Trigonal GaIn4N5 from first principles

This crystal was derived from GaAl4N5 (R3m; itself made from AlN by substitution) by replacing Al by In.

We optimised the atoms and lattice with plane-wave PBE in Quantum ESPRESSO, keeping the symmetry. We then ran mBJ (VASP) on the result. For comparison we relaxed it with the machine-learned potential PET-OMat-S.

Computing times, on virtual CPUs of a shared server
Method | k-points | One run
PBE (Quantum ESPRESSO) | 8×8×8 | 3.9 min on 8 CPUs
mBJ (VASP) | 8×8×8 | not given
PET-OMat-S | n/a | under 1 s on 1 CPU
One run is the wall time to compute the 10-atom cell from scratch, at fixed geometry with those k-points, plus any analysis of its bands, orbitals and charges, which differs between methods.

data_GaIn4N5
_symmetry_space_group_name_H-M 'R3m'
_symmetry_Int_Tables_number 160
_cell_length_a 3.496
_cell_length_b 3.496
_cell_length_c 42.949
_cell_angle_alpha 90
_cell_angle_beta 90
_cell_angle_gamma 120
loop_
_atom_site_label
_atom_site_fract_x
_atom_site_fract_y
_atom_site_fract_z
N1 0 0 0.654
N2 0 0 0.2515
N3 0 0 0.8497
N4 0 0 0.4478
N5 0 0 0.0462
In1 0 0 0.6029
In2 0 0 0.201
In3 0 0 0.7991
In4 0 0 0.3972
Ga1 0 0 0.0008

In has 4 N at 2.16 to 2.20 Å; Ga has 4 N at 1.95 to 2.10 Å.

Property | Method and value
Band gap (eV) | PBE gives 0.00, mBJ gives 0.73
Formation energy (eV/atom) | PBE gives 0.026, PET-OMat-S gives −0.029
Volume per atom (Å³) | PBE gives 15.16, PET-OMat-S gives 15.24
Bulk modulus (GPa) | PET-OMat-S gives 124
Harmonic-mean electron mass (m_e) | mBJ gives 0.093
Harmonic-mean hole mass (m_e) | mBJ gives 0.26

It has no band gap in PBE.

At 0 K, PET-OMat-S finds no imaginary vibration in a supercell of 40 atoms. In PBE it is unstable against its elements.